Crystal record: CsZnIrCl6 (P312)

This crystal was derived from RbMgIrCl6 (P312) by replacing Rb by Cs, then replacing Mg by Zn.

The geometry is from PBEsol (VASP, 500 eV cutoff) under symmetry constraints. Single-point runs followed with the hybrid HSE06 (VASP) and HLE17 (VASP). Values from the machine-learned potential SevenNet-l3i5+D3(BJ) follow a separate relaxation.

Computing times, on virtual CPUs of a shared Intel Xeon server
Method | k-points | One run
PBEsol (VASP) | 5×5×4 | 96 s on 1 CPU
HLE17 (VASP) | 5×5×4 | 11 min on 1 CPU
HSE06 (VASP) | 3×3×2 | 3.5 min on 8 CPUs
SevenNet-l3i5+D3(BJ) | n/a | under 1 s on 1 CPU
One run is the wall time to compute the 9-atom cell from scratch, at fixed geometry with those k-points, plus any analysis of its bands, orbitals and charges, which differs between methods. Semilocal runs correct the energies, forces and stresses of HSE06 (VASP) for a coarse k-mesh, and a single run's time leaves them out.

Spin-orbit coupling is left out of the properties listed below, though the crystal holds Ir. HLE17 is the meta-GGA TPSS with its exchange raised by a quarter and its correlation halved, for band gaps. The HSE06 k-mesh is coarse, which can put its gap about 0.1 eV off.

data_CsZnIrCl6
_symmetry_space_group_name_H-M 'P312'
_symmetry_Int_Tables_number 149
_cell_length_a 6.232
_cell_length_b 6.232
_cell_length_c 7.758
_cell_angle_alpha 90
_cell_angle_beta 90
_cell_angle_gamma 120
loop_
_atom_site_label
_atom_site_fract_x
_atom_site_fract_y
_atom_site_fract_z
Zn1 0.3333 0.6667 0.5
Cl1 0.6449 0.0147 0.3292
Cs1 0 0 0
Ir1 0.6667 0.3333 0.5

Cs has 6 Cl at 3.41 Å; Zn has 6 Cl at 2.45 Å; Ir has 6 Cl at 2.33 Å.

Band gap (eV): PBEsol gives 2.22, HSE06 gives 3.91, HLE17 gives 2.61
Formation energy (eV/atom): PBEsol gives −1.107, SevenNet-l3i5+D3(BJ) gives −1.127
Volume per atom (Å³): PBEsol gives 29.00, SevenNet-l3i5+D3(BJ) gives 28.73
Mean static permittivity: PBEsol gives 6.0
Bulk modulus (GPa): PBEsol gives 21, SevenNet-l3i5+D3(BJ) gives 24
Mean electronic permittivity: PBEsol gives 3.29

In PBEsol the gap is nearly direct; the valence edge is mainly Ir d and Cl p; the conduction edge is mainly Ir d and Cl p.

At 0 K, PBEsol finds no imaginary vibration at the zone centre.